Relaxed structures: ZrPdCuIn

In ZrPdCuIn, a fraction x of the Zr atoms was replaced by Hf. Every composition used one cell of 16 atoms with 4 of these sites, and the atoms and the lattice relaxed.

HfZr3Pd4Cu4In4 (P-43m), relaxed in PBEsol (VASP):
{"group": "P-43m", "cell": {"a": 6.441}, "sites": [["Cu", "4e", 0.2475, 0.2475, 0.7525], ["Hf", "1a", 0, 0, 0], ["In", "1b", 0.5, 0.5, 0.5], ["In", "3d", 0, 0, 0.5], ["Pd", "4e", 0.2477, 0.2477, 0.2477], ["Zr", "3c", 0, 0.5, 0.5]]}

HfZrPd2Cu2In2 (P-4m2), relaxed in r2SCAN (VASP):
{"group": "P-4m2", "cell": {"a": 4.549, "c": 6.563}, "sites": [["Cu", "2g", 0, 0.5, 0.2448], ["Hf", "1a", 0, 0, 0], ["In", "1b", 0.5, 0.5, 0], ["In", "1d", 0, 0, 0.5], ["Pd", "2g", 0, 0.5, 0.7552], ["Zr", "1c", 0.5, 0.5, 0.5]]}

HfZrPd2Cu2In2 (P-4m2), relaxed in PBEsol (VASP):
{"group": "P-4m2", "cell": {"a": 4.517, "c": 6.522}, "sites": [["Cu", "2g", 0, 0.5, 0.2454], ["Hf", "1a", 0, 0, 0], ["In", "1b", 0.5, 0.5, 0], ["In", "1d", 0, 0, 0.5], ["Pd", "2g", 0, 0.5, 0.7546], ["Zr", "1c", 0.5, 0.5, 0.5]]}

Hf3ZrPd4Cu4In4 (P-43m), relaxed in PBEsol (VASP):
{"group": "P-43m", "cell": {"a": 6.424}, "sites": [["Cu", "4e", 0.2477, 0.2477, 0.2477], ["Hf", "3d", 0, 0, 0.5], ["In", "1a", 0, 0, 0], ["In", "3c", 0, 0.5, 0.5], ["Pd", "4e", 0.2478, 0.2478, 0.7522], ["Zr", "1b", 0.5, 0.5, 0.5]]}
